Relaxed structures: Cd5Zn2STe6

In Cd5Zn2STe6, every Zn atom was replaced by Be, Mg or Hg. Each began in the structure of Cd5Zn2STe6, and the atoms and the lattice relaxed within its symmetry.

Cd5Zn2STe6 (Cm), relaxed in PBEsol (Quantum ESPRESSO):
{"group": "Cm", "cell": {"a": 14.674, "b": 4.438, "c": 13.336, "beta": 95.48}, "sites": [["Cd", "2a", 0.0704, 0.5, 0.2602], ["Cd", "2a", 0.1392, 0, 0.5695], ["Cd", "2a", 0.2095, 0.5, 0.8635], ["Cd", "2a", 0.3579, 0.5, 0.427], ["Cd", "2a", 0.4919, 0.5, 0.0138], ["S", "2a", 0.4561, 0, 0.103], ["Te", "2a", 0.0397, 0, 0.3798], ["Te", "2a", 0.0963, 0.5, 0.683], ["Te", "2a", 0.1801, 0, 0.9834], ["Te", "2a", 0.26, 0.5, 0.236], ["Te", "2a", 0.3259, 0, 0.5462], ["Te", "2a", 0.3934, 0.5, 0.8215], ["Zn", "2a", 0.3047, 0, 0.1419], ["Zn", "2a", 0.4249, 0, 0.7214]]}

Cd5Be2STe6 (Cm), relaxed in PBEsol (Quantum ESPRESSO):
{"group": "Cm", "cell": {"a": 14.289, "b": 4.323, "c": 13.161, "beta": 95.73}, "sites": [["Be", "2a", 0.3062, 0, 0.141], ["Be", "2a", 0.4243, 0, 0.7193], ["Cd", "2a", 0.0728, 0.5, 0.2535], ["Cd", "2a", 0.1389, 0, 0.5751], ["Cd", "2a", 0.2119, 0.5, 0.8675], ["Cd", "2a", 0.3582, 0.5, 0.4265], ["Cd", "2a", 0.4861, 0.5, 0.0089], ["S", "2a", 0.4439, 0, 0.1021], ["Te", "2a", 0.0443, 0, 0.3796], ["Te", "2a", 0.0877, 0.5, 0.6901], ["Te", "2a", 0.1837, 0, 0.9945], ["Te", "2a", 0.2665, 0.5, 0.228], ["Te", "2a", 0.3302, 0, 0.5551], ["Te", "2a", 0.3952, 0.5, 0.8088]]}

Cd5Mg2STe6 (Cm), relaxed in r2SCAN (VASP):
{"group": "Cm", "cell": {"a": 15.05, "b": 4.558, "c": 13.581, "beta": 95.38}, "sites": [["Cd", "2a", 0.0701, 0.5, 0.2656], ["Cd", "2a", 0.1403, 0, 0.566], ["Cd", "2a", 0.2068, 0.5, 0.8608], ["Cd", "2a", 0.3569, 0.5, 0.426], ["Cd", "2a", 0.4953, 0.5, 0.0173], ["Mg", "2a", 0.3062, 0, 0.1402], ["Mg", "2a", 0.4251, 0, 0.723], ["S", "2a", 0.4631, 0, 0.1052], ["Te", "2a", 0.037, 0, 0.3804], ["Te", "2a", 0.1012, 0.5, 0.6779], ["Te", "2a", 0.1768, 0, 0.9763], ["Te", "2a", 0.2561, 0.5, 0.2399], ["Te", "2a", 0.3239, 0, 0.5402], ["Te", "2a", 0.3913, 0.5, 0.8312]]}

Cd5Mg2STe6 (Cm), relaxed in PBEsol (Quantum ESPRESSO):
{"group": "Cm", "cell": {"a": 14.955, "b": 4.523, "c": 13.483, "beta": 95.45}, "sites": [["Cd", "2a", 0.0696, 0.5, 0.2662], ["Cd", "2a", 0.1404, 0, 0.5656], ["Cd", "2a", 0.2064, 0.5, 0.8604], ["Cd", "2a", 0.3566, 0.5, 0.4256], ["Cd", "2a", 0.496, 0.5, 0.018], ["Mg", "2a", 0.307, 0, 0.1401], ["Mg", "2a", 0.4251, 0, 0.7233], ["S", "2a", 0.4648, 0, 0.1051], ["Te", "2a", 0.0364, 0, 0.3806], ["Te", "2a", 0.1017, 0.5, 0.6771], ["Te", "2a", 0.1766, 0, 0.9757], ["Te", "2a", 0.2551, 0.5, 0.2402], ["Te", "2a", 0.3236, 0, 0.5394], ["Te", "2a", 0.3908, 0.5, 0.8328]]}

Cd5Hg2STe6 (Cm), relaxed in PBEsol (Quantum ESPRESSO):
{"group": "Cm", "cell": {"a": 15.031, "b": 4.543, "c": 13.563, "beta": 95.54}, "sites": [["Cd", "2a", 0.0674, 0.5, 0.2664], ["Cd", "2a", 0.1402, 0, 0.564], ["Cd", "2a", 0.2071, 0.5, 0.8589], ["Cd", "2a", 0.3581, 0.5, 0.4278], ["Cd", "2a", 0.4968, 0.5, 0.0189], ["Hg", "2a", 0.3031, 0, 0.1407], ["Hg", "2a", 0.4268, 0, 0.7236], ["S", "2a", 0.4674, 0, 0.1042], ["Te", "2a", 0.0359, 0, 0.3803], ["Te", "2a", 0.1047, 0.5, 0.6752], ["Te", "2a", 0.1756, 0, 0.9714], ["Te", "2a", 0.2534, 0.5, 0.2451], ["Te", "2a", 0.3229, 0, 0.5384], ["Te", "2a", 0.3908, 0.5, 0.8352]]}
